Relaxed structures: WCuAl4

Films of WCuAl4 with (110) faces were cut to different thicknesses. Each has the bulk's composition, and bare surfaces. Indices refer to the conventional cell of the ordered crystal (Cmme). On the tetragonal axes of the simpler crystal in which W and Cu aren't told apart, (110) is of the type {112}. The in-plane lattice was held at the bulk's, and all atoms relaxed.

The (110) surface of WCuAl4 (Cmme), 4.5 Å film, relaxed in PBEsol:
12
Lattice="8.5724 0 0 0 5.1176 0 0 0 16.8529" pbc="T T F"
Al 6.269 4.25 6.959
Al 3.815 0.501 7.273
W 0.046 2.899 7.358
Cu 4.17 3.057 7.368
Al 0.823 0.36 7.451
Al 6.34 1.654 7.908
Al 2.233 3.204 8.945
Al 7.749 4.498 9.402
Cu 4.403 1.801 9.485
W 8.527 1.96 9.495
Al 4.757 4.358 9.58
Al 2.304 0.608 9.894

The (110) surface of WCuAl4 (Cmme), 6.7 Å film, relaxed in PBEsol:
18
Lattice="8.5724 0 0 0 5.1176 0 0 0 19.1021" pbc="T T F"
Al 6.418 4.364 7.086
W 8.568 2.854 7.284
Al 3.701 0.484 7.42
Cu 4.273 3.085 7.434
Al 0.749 0.239 7.459
Al 6.31 1.741 8.11
Al 2.197 3.102 8.785
W 0.022 1.757 9.551
Cu 4.244 1.757 9.551
Al 4.961 4.316 9.551
Al 7.821 4.316 9.551
Al 2.197 0.413 10.318
Al 6.31 1.774 10.992
Al 0.749 3.275 11.643
Cu 4.273 0.429 11.668
Al 3.701 3.03 11.682
W 8.568 0.66 11.818
Al 6.418 4.268 12.016

The (110) surface of WCuAl4 (Cmme), 9.0 Å film, relaxed in PBEsol:
24
Lattice="8.5724 0 0 0 5.1176 0 0 0 21.3513" pbc="T T F"
Al 6.396 4.3 7.16
W 0.004 2.752 7.317
Al 0.733 0.15 7.468
Al 3.693 0.427 7.496
Cu 4.249 3.046 7.515
Al 6.285 1.672 8.136
Al 2.188 3.044 8.867
W 0.006 1.708 9.509
Cu 4.266 1.728 9.621
Al 7.81 4.228 9.604
Al 5 4.272 9.672
Al 2.222 0.415 10.318
Al 6.35 1.755 11.033
Cu 4.307 0.442 11.73
Al 3.573 3.016 11.68
Al 0.762 3.06 11.747
W 8.567 0.462 11.842
Al 6.385 4.244 12.485
Al 2.287 0.499 13.215
Cu 4.323 4.242 13.836
Al 4.88 1.743 13.855
Al 7.839 2.02 13.884
W 8.568 4.536 14.034
Al 2.176 2.988 14.191
